Relaxed structures: InGa3Al3P7

One point defect at a time was put into InGa3Al3P7: Al vacancy (site 2 of 3); P vacancy (site 3 of 7); Ga vacancy (site 2 of 3). The perfect cell has 42 atoms. Its lattice was held, and the atoms relaxed.

InGa3Al3P7 (R3m), relaxed in r2SCAN+rVV10:
{"group": "R3m", "cell": {"a": 3.897, "c": 67.007}, "sites": [["Al", "3a", 0, 0, 0.1432], ["Al", "3a", 0, 0, 0.2837], ["Al", "3a", 0, 0, 0.5701], ["Ga", "3a", 0, 0, 0.4298], ["Ga", "3a", 0, 0, 0.7166], ["Ga", "3a", 0, 0, 0.8567], ["In", "3a", 0, 0, 0.0006], ["P", "3a", 0, 0, 0.0385], ["P", "3a", 0, 0, 0.1785], ["P", "3a", 0, 0, 0.3187], ["P", "3a", 0, 0, 0.4651], ["P", "3a", 0, 0, 0.6055], ["P", "3a", 0, 0, 0.7517], ["P", "3a", 0, 0, 0.8919]]}

A neutral Al vacancy (site 2 of 3) in InGa3Al3P7 (R3m), 42-atom cell, spin-polarized, relaxed in r2SCAN:
41
Lattice="0 -6.7661 0 -5.8596 3.383 0 1.9532 -1.1277 -22.3877" pbc="T T T"
In 0.008 -4.515 -22.365
In -1.946 -1.132 -22.365
In -3.897 2.25 -22.367
P 0.004 -4.511 -19.815
P -1.951 -1.131 -19.815
P -3.902 2.253 -19.816
Ga -1.95 -3.385 -19.039
Ga -3.903 -0.002 -19.039
Ga 0.003 -0.002 -19.042
P -1.952 -3.384 -16.676
P -3.905 -0.001 -16.676
P 0.001 -0.001 -16.677
Ga -3.905 -2.256 -15.9
Ga 0.001 -2.256 -15.9
Ga -1.952 1.127 -15.899
P -3.907 -2.254 -13.532
P -0.001 -2.255 -13.532
P -1.957 1.13 -13.527
Al 0 -4.51 -12.757
Al -1.954 -1.128 -12.757
Al -3.912 2.259 -12.753
P -0.003 -4.51 -10.388
P -1.955 -1.125 -10.388
P -3.918 2.262 -10.383
Ga -1.958 -3.395 -9.603
Ga -3.898 0.01 -9.603
Ga -0.021 0.012 -9.57
P -1.957 -3.319 -7.264
P -3.964 -0.029 -7.264
P -0.023 0.013 -7.226
Al -3.928 -2.267 -6.468
Al -0.001 -2.231 -6.468
P -1.938 1.119 -4.152
P -3.895 -2.261 -4.104
P 0.011 -2.263 -4.104
Al -0.003 -4.527 -3.388
Al -1.941 -1.117 -3.388
Al -3.88 2.24 -3.393
P 0.004 -4.518 -1.012
P -1.945 -1.128 -1.012
P -3.892 2.247 -1.016

A neutral Al vacancy (site 2 of 3) in InGa3Al3P7 (R3m), 42-atom cell, spin-polarized, relaxed in PBEsol (doubtful):
41
Lattice="0 -6.7507 0 -5.8463 3.3754 0 1.9488 -1.1251 -22.3281" pbc="T T T"
In 0 -4.496 -22.322
In -1.953 -1.128 -22.322
In -3.894 2.248 -22.322
P 0 -4.497 -19.777
P -1.952 -1.127 -19.777
P -3.895 2.249 -19.777
Ga -1.949 -3.376 -18.994
Ga -3.898 0.001 -18.994
Ga -0.001 0 -19.002
P -1.949 -3.376 -16.631
P -3.897 0 -16.631
P -0.001 0 -16.636
Ga -3.898 -2.25 -15.853
Ga 0 -2.25 -15.853
Ga -1.948 1.125 -15.849
P -3.898 -2.25 -13.487
P 0 -2.25 -13.487
P -1.949 1.125 -13.481
Al 0.002 -4.499 -12.696
Al -1.949 -1.128 -12.696
Al -3.9 2.252 -12.697
P 0.001 -4.499 -10.326
P -1.949 -1.127 -10.326
P -3.899 2.251 -10.326
Ga -1.949 -3.393 -9.508
Ga -3.883 0.009 -9.508
Ga -0.015 0.009 -9.51
P -1.948 -3.455 -7.17
P -3.828 0.04 -7.17
P -0.064 0.037 -7.172
Al 0.001 -2.252 -6.476
Al -3.895 -2.25 -6.476
P -1.949 1.125 -4.303
P 0 -2.25 -4.101
P -3.898 -2.25 -4.101
Al -0.045 -4.526 -3.431
Al -1.949 -1.073 -3.431
Al -3.853 2.224 -3.432
P -0.01 -4.506 -1.039
P -1.949 -1.113 -1.039
P -3.887 2.244 -1.039

A neutral Al vacancy (site 2 of 3) in InGa3Al3P7 (R3m), 42-atom cell, spin-polarized, relaxed in r2SCAN+rVV10:
41
Lattice="0 -6.7491 0 -5.8449 3.3746 0 1.9483 -1.1249 -22.3358" pbc="T T T"
In 0.008 -4.502 -22.313
In -1.942 -1.13 -22.313
In -3.885 2.243 -22.314
P 0.004 -4.499 -19.77
P -1.947 -1.128 -19.77
P -3.891 2.247 -19.771
Ga -1.945 -3.377 -18.994
Ga -3.893 -0.001 -18.994
Ga 0.003 -0.002 -18.998
P -1.947 -3.376 -16.637
P -3.895 -0.001 -16.637
P 0.001 -0.001 -16.639
Ga -3.896 -2.25 -15.863
Ga 0.001 -2.25 -15.863
Ga -1.948 1.124 -15.861
P -3.898 -2.248 -13.501
P -0.002 -2.249 -13.501
P -1.952 1.127 -13.493
Al 0 -4.498 -12.723
Al -1.95 -1.126 -12.723
Al -3.904 2.254 -12.72
P -0.002 -4.497 -10.358
P -1.951 -1.124 -10.358
P -3.911 2.258 -10.354
Ga -1.954 -3.389 -9.571
Ga -3.887 0.013 -9.571
Ga -0.024 0.014 -9.542
P -1.953 -3.337 -7.235
P -3.932 -0.015 -7.235
P -0.034 0.02 -7.201
Al -3.915 -2.258 -6.454
Al -0.002 -2.229 -6.454
P -1.934 1.116 -4.186
P -3.885 -2.255 -4.094
P 0.01 -2.257 -4.094
Al -0.01 -4.519 -3.391
Al -1.936 -1.106 -3.391
Al -3.863 2.231 -3.396
P 0.002 -4.508 -1.016
P -1.94 -1.122 -1.016
P -3.88 2.24 -1.02

A neutral P vacancy (site 3 of 7) in InGa3Al3P7 (R3m), 42-atom cell, spin-polarized, relaxed in r2SCAN:
41
Lattice="0 -6.7661 0 -5.8596 3.383 0 1.9532 -1.1277 -22.3877" pbc="T T T"
In -3.844 -4.544 -22.38
In 0.061 -4.548 -22.38
P -3.909 -4.507 -19.823
P -0.005 -4.51 -19.823
P -1.952 -1.128 -19.829
Ga -1.961 -3.377 -19.034
Ga -3.916 0.005 -19.037
Ga -0.009 0.004 -19.034
P -0.044 -6.736 -16.663
P -2.001 -3.36 -16.663
P -3.961 0.031 -16.659
Ga -3.953 -2.221 -15.875
Ga -0.067 -2.217 -15.865
Ga -2.006 1.151 -15.875
P -3.993 -2.204 -13.497
P -0.126 -2.182 -13.481
P -2.042 1.177 -13.497
Al -0.085 -4.443 -12.738
Al -4.008 2.296 -12.738
Al -2.09 -1.049 -12.634
P -0.129 -4.416 -10.375
P -4.053 2.319 -10.375
P -2.18 -0.997 -10.212
Ga -0.126 -6.669 -9.634
Ga -2.1 -3.323 -9.634
Ga -4.204 0.172 -9.267
P 0.146 -6.778 -7.284
P -1.87 -3.504 -7.284
Al 0.275 -2.414 -6.837
Al -3.725 -2.297 -6.462
Al -1.826 0.991 -6.462
P 0.173 -2.355 -4.35
P -3.78 -2.318 -4.117
P -1.836 1.049 -4.117
Al 0.125 -4.543 -3.396
Al -1.776 -1.23 -3.426
Al -3.816 2.163 -3.396
P -1.861 -1.181 -1.056
P 0.067 -4.542 -1.034
P -3.846 2.213 -1.034
In -3.827 -0.046 -0.008

A neutral P vacancy (site 3 of 7) in InGa3Al3P7 (R3m), 42-atom cell, spin-polarized, relaxed in PBEsol (doubtful: it relaxed to a cell whose proportions differ from the given one's by over 8%):
41
Lattice="0 -6.7507 0 -5.8463 3.3754 0 1.9488 -1.1251 -22.3281" pbc="T T T"
In -3.845 -4.527 -22.322
In 0.049 -4.533 -22.322
P -3.899 -4.497 -19.774
P -0.004 -4.501 -19.774
P -1.948 -1.126 -19.785
Ga -1.955 -3.37 -18.989
Ga -3.904 0.004 -18.99
Ga -0.008 0.002 -18.989
P -0.037 -6.726 -16.618
P -1.989 -3.356 -16.618
P -3.944 0.027 -16.612
Ga -3.935 -2.223 -15.831
Ga -0.059 -2.216 -15.821
Ga -1.992 1.144 -15.831
P -2.019 -5.583 -13.454
P -3.97 -2.21 -13.454
P -0.115 -2.184 -13.439
Al -0.066 -4.439 -12.692
Al -3.983 2.277 -12.692
Al -2.073 -1.054 -12.591
P -0.109 -4.412 -10.326
P -4.028 2.3 -10.326
P -2.162 -1.002 -10.173
Ga -0.114 -6.663 -9.59
Ga -2.082 -3.32 -9.59
Ga -4.161 0.152 -9.224
P 0.151 -6.749 -7.251
P -1.875 -3.507 -7.251
Al 0.264 -2.403 -6.81
Al -3.709 -2.209 -6.481
Al -1.89 0.942 -6.481
P 0.154 -2.339 -4.346
P -3.786 -2.296 -4.126
P -1.853 1.052 -4.126
Al 0.107 -4.526 -3.402
Al -1.79 -1.217 -3.421
Al -3.822 2.171 -3.402
P -1.868 -1.172 -1.051
P 0.051 -4.527 -1.038
P -3.849 2.219 -1.038
In -3.833 -0.038 -0.018

A neutral P vacancy (site 3 of 7) in InGa3Al3P7 (R3m), 42-atom cell, spin-polarized, relaxed in r2SCAN+rVV10:
41
Lattice="0 -6.7491 0 -5.8449 3.3746 0 1.9483 -1.1249 -22.3358" pbc="T T T"
In -3.835 -4.532 -22.325
In 0.059 -4.537 -22.325
P -3.9 -4.495 -19.776
P -0.006 -4.499 -19.776
P -1.949 -1.125 -19.783
Ga -1.957 -3.369 -18.99
Ga -3.906 0.006 -18.992
Ga -0.01 0.004 -18.99
P -0.043 -6.72 -16.624
P -1.995 -3.352 -16.624
P -3.95 0.031 -16.62
Ga -3.941 -2.217 -15.839
Ga -0.066 -2.212 -15.829
Ga -1.999 1.147 -15.839
P -3.981 -2.2 -13.466
P -0.126 -2.177 -13.45
P -2.033 1.173 -13.466
Al -0.081 -4.433 -12.708
Al -3.995 2.287 -12.708
Al -2.084 -1.047 -12.603
P -0.123 -4.404 -10.349
P -4.04 2.309 -10.349
P -2.173 -0.995 -10.185
Ga -0.123 -6.653 -9.611
Ga -2.093 -3.316 -9.611
Ga -4.185 0.167 -9.239
P 0.147 -6.757 -7.266
P -1.868 -3.498 -7.266
Al 0.273 -2.407 -6.82
Al -3.712 -2.265 -6.457
Al -1.843 0.972 -6.457
P 0.17 -2.348 -4.341
P -3.772 -2.309 -4.112
P -1.835 1.046 -4.112
Al 0.123 -4.531 -3.39
Al -1.773 -1.226 -3.417
Al -3.808 2.159 -3.39
P -1.857 -1.177 -1.052
P 0.065 -4.53 -1.032
P -3.838 2.209 -1.032
In -3.819 -0.045 -0.006

A neutral Ga vacancy (site 2 of 3) in InGa3Al3P7 (R3m), 42-atom cell, spin-polarized, relaxed in r2SCAN:
41
Lattice="0 -6.7661 0 -5.8596 3.383 0 1.9532 -1.1277 -22.3877" pbc="T T T"
In -3.905 -4.51 -22.31
In 0 -4.512 -22.31
In -1.954 -1.127 -22.31
P -3.905 -4.51 -19.779
P 0 -4.512 -19.779
P -1.954 -1.127 -19.779
Ga -1.943 -3.377 -18.961
Ga -3.917 0.006 -18.961
Ga 0 -0.012 -18.961
P -1.874 -3.337 -16.628
P 0 -0.092 -16.628
P -3.986 0.046 -16.628
Ga -3.906 -2.255 -15.951
Ga -1.953 1.127 -15.951
P -3.906 -2.255 -13.572
P -1.953 1.128 -13.572
P 0 -2.255 -13.474
Al -3.89 -4.501 -12.819
Al 0 -4.53 -12.819
Al -1.97 -1.118 -12.819
P 0 -4.508 -10.431
P -1.951 -1.129 -10.431
P -3.909 2.254 -10.431
Ga -1.952 -3.382 -9.656
Ga -3.908 0.001 -9.656
Ga 0 -0.001 -9.656
P 0 -6.765 -7.279
P -1.954 -3.383 -7.279
P -3.906 0 -7.279
Al -3.906 -2.255 -6.508
Al 0 -2.255 -6.51
Al -1.953 1.128 -6.508
P -3.906 -2.255 -4.125
P 0 -2.255 -4.126
P -1.953 1.128 -4.125
Al 0 -4.511 -3.35
Al -1.953 -1.128 -3.349
Al -3.907 2.255 -3.35
P 0 -4.511 -0.988
P -1.953 -1.128 -0.986
P -3.906 2.255 -0.988

A neutral Ga vacancy (site 2 of 3) in InGa3Al3P7 (R3m), 42-atom cell, spin-polarized, relaxed in PBEsol (doubtful):
41
Lattice="0 -6.7507 0 -5.8463 3.3754 0 1.9488 -1.1251 -22.3281" pbc="T T T"
In -3.893 -4.499 -22.226
In 0.001 -4.506 -22.226
In -1.951 -1.124 -22.227
P -3.893 -4.498 -19.691
P 0 -4.506 -19.691
P -1.952 -1.123 -19.691
Ga -1.931 -3.365 -18.874
Ga -3.914 0.01 -18.876
Ga 0 -0.021 -18.874
P -1.834 -3.309 -16.527
P 0 -0.132 -16.527
P -4.014 0.067 -16.529
Ga -3.898 -2.249 -15.881
Ga -1.95 1.125 -15.881
P -0.002 -2.249 -13.733
P -3.899 -2.249 -13.515
P -1.95 1.126 -13.515
Al -0.001 -4.445 -12.836
Al -1.902 -1.152 -12.835
Al -3.947 2.224 -12.836
P -0.001 -4.489 -10.436
P -1.939 -1.131 -10.435
P -3.908 2.245 -10.436
Ga 0 -6.749 -9.662
Ga -1.95 -3.376 -9.662
Ga -3.897 0 -9.662
P 0.001 -6.747 -7.278
P -1.951 -3.377 -7.278
P -3.894 -0.002 -7.278
Al -3.897 -2.25 -6.496
Al 0 -2.25 -6.504
Al -1.949 1.124 -6.496
P -3.897 -2.25 -4.106
P -0.001 -2.25 -4.112
P -1.949 1.124 -4.106
Al 0 -4.5 -3.324
Al -1.948 -1.126 -3.319
Al -3.898 2.25 -3.324
P 0.001 -4.5 -0.958
P -3.897 2.249 -0.958
P -1.947 -1.126 -0.949

A neutral Ga vacancy (site 2 of 3) in InGa3Al3P7 (R3m), 42-atom cell, spin-polarized, relaxed in r2SCAN+rVV10:
41
Lattice="0 -6.7491 0 -5.8449 3.3746 0 1.9483 -1.1249 -22.3358" pbc="T T T"
In -3.894 -4.498 -22.249
In 0 -4.502 -22.249
In -1.95 -1.124 -22.249
P -3.894 -4.498 -19.724
P 0 -4.503 -19.724
P -1.951 -1.123 -19.724
Ga -1.935 -3.367 -18.908
Ga -3.91 0.008 -18.908
Ga 0 -0.015 -18.908
P -1.852 -3.319 -16.577
P 0 -0.111 -16.577
P -3.993 0.056 -16.577
Ga -3.896 -2.25 -15.914
Ga -1.948 1.125 -15.914
P -3.897 -2.25 -13.542
P 0 -2.25 -13.485
P -1.948 1.125 -13.542
Al -3.886 -4.493 -12.799
Al 0 -4.512 -12.799
Al -1.959 -1.119 -12.799
P 0 -4.495 -10.414
P -1.945 -1.127 -10.414
P -3.901 2.248 -10.414
Ga -1.948 -3.374 -9.64
Ga -3.897 0 -9.64
Ga 0 0 -9.64
P 0 -6.748 -7.267
P -1.95 -3.375 -7.267
P -3.896 -0.001 -7.267
Al -3.896 -2.249 -6.496
Al 0 -2.25 -6.499
Al -1.948 1.125 -6.496
P -3.896 -2.249 -4.115
P 0 -2.25 -4.117
P -1.948 1.124 -4.115
Al 0 -4.499 -3.34
Al -1.948 -1.125 -3.337
Al -3.897 2.25 -3.34
P 0 -4.499 -0.982
P -1.948 -1.125 -0.977
P -3.896 2.249 -0.982
